Relaxed structures: ZrTa2C3

Films of ZrTa2C3 with (010) faces were cut to different thicknesses. Each has the bulk's composition, and bare surfaces. The in-plane lattice was held at the bulk's, and all atoms relaxed.

ZrTa2C3 (Immm), relaxed in PBE (Quantum ESPRESSO):
{"group": "Immm", "cell": {"a": 3.208, "b": 4.548, "c": 9.642}, "sites": [["C", "2d", 0, 0.5, 0], ["C", "4j", 0, 0.5, 0.3275], ["Ta", "4i", 0, 0, 0.3346], ["Zr", "2a", 0, 0, 0]]}

The (010) surface of ZrTa2C3 (Immm), 4.6 Å film, relaxed in PBE (Quantum ESPRESSO):
12
Lattice="9.6421 0 0 0 3.2081 0 0 0 15.2756" pbc="T T F"
Zr 4.821 1.604 6.428
C 0 0 6.536
C 3.122 0 6.471
C 6.52 0 6.471
Ta 1.543 1.604 6.681
Ta 8.099 1.604 6.681
Ta 3.278 0 8.594
Ta 6.364 0 8.594
C 4.821 1.604 8.739
Zr 0 0 8.847
C 1.699 1.604 8.804
C 7.943 1.604 8.804

The (010) surface of ZrTa2C3 (Immm), 6.8 Å film, relaxed in PBE (Quantum ESPRESSO):
18
Lattice="9.6421 0 0 0 3.2081 0 0 0 17.5513" pbc="T T F"
C 0 0 6.435
C 3.129 0 6.48
C 6.513 0 6.48
Zr 4.821 1.604 6.536
Ta 1.586 1.604 6.678
Ta 8.056 1.604 6.678
Zr 0 0 8.776
Ta 3.271 0 8.776
Ta 6.371 0 8.776
C 1.661 1.604 8.776
C 4.821 1.604 8.776
C 7.981 1.604 8.776
Ta 1.586 1.604 10.873
Ta 8.056 1.604 10.873
Zr 4.821 1.604 11.015
C 0 0 11.117
C 3.129 0 11.072
C 6.513 0 11.072

The (010) surface of ZrTa2C3 (Immm), 9.1 Å film, relaxed in PBE (Quantum ESPRESSO):
24
Lattice="9.6421 0 0 0 3.2081 0 0 0 19.8269" pbc="T T F"
C 0 0 6.477
C 3.125 0 6.49
C 6.518 0 6.49
Zr 4.821 1.604 6.499
Ta 1.575 1.604 6.69
Ta 8.067 1.604 6.69
C 4.821 1.604 8.679
Ta 3.259 0 8.809
Ta 6.383 0 8.809
C 1.657 1.604 8.761
C 7.985 1.604 8.761
Zr 0 0 8.861
Ta 1.562 1.604 11.018
Zr 4.821 1.604 10.966
Ta 8.08 1.604 11.018
C 0 0 11.148
C 3.164 0 11.066
C 6.478 0 11.066
Ta 3.246 0 13.137
Ta 6.396 0 13.137
Zr 0 0 13.328
C 1.696 1.604 13.337
C 4.821 1.604 13.35
C 7.946 1.604 13.337
